HgAlSCl (P3m1)

The starting structure is a calculated one from the Alexandria database (agm005208841).

HSE06: hybrid DFT (our DFT code), gave the structure
G0W0@r2SCAN: many-body GW (VASP), at the HSE06 geometry
r2SCAN: meta-GGA DFT (our DFT code), relaxed for itself
HISS+SOC: hybrid DFT (our DFT code), at the HSE06 geometry

Computing times, on virtual CPUs of a shared Intel Xeon server
Method | k-points | One run
HSE06 (our DFT code) | 9×9×3 | 2.5 min on 2 CPUs
HSE06 (VASP) | 5×5×2 | not given
r2SCAN (our DFT code) | 9×9×3 | 94 s on 1 CPU
OFR2 (VASP) | 9×9×3 | not given
r2SCAN+D3(BJ)-ATM (our DFT code) | 9×9×3 | 37 s on 1 CPU
HISS+SOC (our DFT code) | 5×5×2 | 7.8 min on 2 CPUs
G0W0@r2SCAN (VASP) | 6×6×2 | not given
One run is the wall time to compute the 4-atom cell from scratch, at fixed geometry with those k-points, plus any analysis of its bands, orbitals and charges, which differs between methods. Semilocal runs correct the energies, forces and stresses of HSE06 (VASP) and HISS+SOC (our DFT code) for a coarse k-mesh, and a single run's time leaves them out.

The G0W0@r2SCAN gap is rough, as its basis and k-mesh aren't fully converged. The formation energy's elemental references include the S8 molecule. HISS is a doubly range-separated hybrid on PBE, with exact exchange only at middle range.

The crystal is trigonal (P3m1). Its primitive cell in POSCAR format:
HgAlSCl
1.0
3.1302 -1.8166 0.3192
0 3.6332 0
-1.0608 0 10.4012
Al S Cl Hg
1 1 1 1
Direct
0.5562 0.7781 0.4408
0.8896 0.4448 0.3487
0.5562 0.7781 0.639
0.2229 0.1115 0.9888

Al has 1 Cl at 2.07 and 3 S at 2.31 Å.

Property | HSE06 | G0W0@r2SCAN | r2SCAN | HISS+SOC
Band gap (eV) | 2.03 | 3.21 | 1.78 | 2.06
Formation energy (eV/atom) | −1.032 | n/a | −1.084 | n/a
Volume per atom (Å³) | 29.88 | n/a | 27.00 | n/a
Harmonic-mean electron mass (m_e) | n/a | n/a | 0.369 | 0.280
Harmonic-mean hole mass (m_e) | n/a | n/a | 0.65 | 0.55

In HSE06 the gap is indirect.

At 0 K, PBEsol in our DFT code finds no imaginary vibration at the zone centre, though the machine-learned potential MACE-MPA-0 finds a vibration that is very soft or unstable.